Computed properties of YPd6Si (P4/mmm)

This crystal was modelled from YPd6Ga (P4/mmm) by replacing Ga by Si.

How was it computed?
Our DFT code relaxed the cell in r2SCAN, with our DFT code's soft PAW datasets, plane waves to 500 eV, Gaussian smearing of 0.1 eV. That geometry also served for the hybrid HSE06 (our DFT code). A copy was also relaxed with PBEsol (our DFT code).

Computing times, on virtual CPUs of a shared AMD EPYC server
Method | k-points | One run
r2SCAN (our DFT code) | 10×10×5 | 64 s on 1 CPU
PBEsol (our DFT code) | 10×10×5 | 39 s on 1 CPU
r2SCAN-L (VASP) | 10×10×5 | not given
r2SCAN+rVV10 (VASP) | 10×10×5 | not given
HSE06 (our DFT code) | 8×8×4 | 52 s on 6 CPUs
HSE12s (our DFT code) | 8×8×4 | 55 s on 6 CPUs
One run is the wall time to compute the 8-atom cell from scratch, at fixed geometry with those k-points, plus any analysis of its bands, orbitals and charges, which differs between methods.

A machine-learned potential finds that this structure, once disturbed, distorts and gains at least 14 meV per atom. HSE06 tends to make a metal's bands too wide and its moments too large, so a GGA is often nearer to measurement. The density of states is a broadened average over interpolated bands, and can be 20% or more from the value at the Fermi level itself.

What does the calculation predict?
Formation energy (eV/atom): r2SCAN gives −0.634, PBEsol gives −0.656
Volume per atom (Å³): r2SCAN gives 15.71, PBEsol gives 15.34
Bulk modulus (GPa): PBEsol gives 169
Density of states at E_F (states/eV per atom): r2SCAN gives 0.35, HSE06 gives 0.20, PBEsol gives 0.41

It has no band gap in r2SCAN, and the states at the Fermi level are mainly Pd d. It has none in HSE06 or HSE12s either.

What is known of its stability?
At 0 K, PBEsol finds no imaginary vibration at the zone centre, though the machine-learned potential MACE-MPA-0 finds it unstable, with imaginary vibration in a supercell of 32 atoms (down to 51i cm⁻¹).

Where are the atoms?
The crystal is tetragonal (P4/mmm). Its primitive cell in JSON:
{"lattice_angstrom": [[4.0393, 0.0, 0.0], [0.0, 4.0393, 0.0], [0.0, 0.0, 7.7009]], "species": ["Si", "Y", "Pd", "Pd", "Pd", "Pd", "Pd", "Pd"], "fractional": [[0.0, 0.0, 0.5], [0.0, 0.0, 0.0], [0.5, 0.5, 0.0], [0.5, 0.5, 0.5], [0.0, 0.5, 0.2754], [0.0, 0.5, 0.7246], [0.5, 0.0, 0.2754], [0.5, 0.0, 0.7246]]}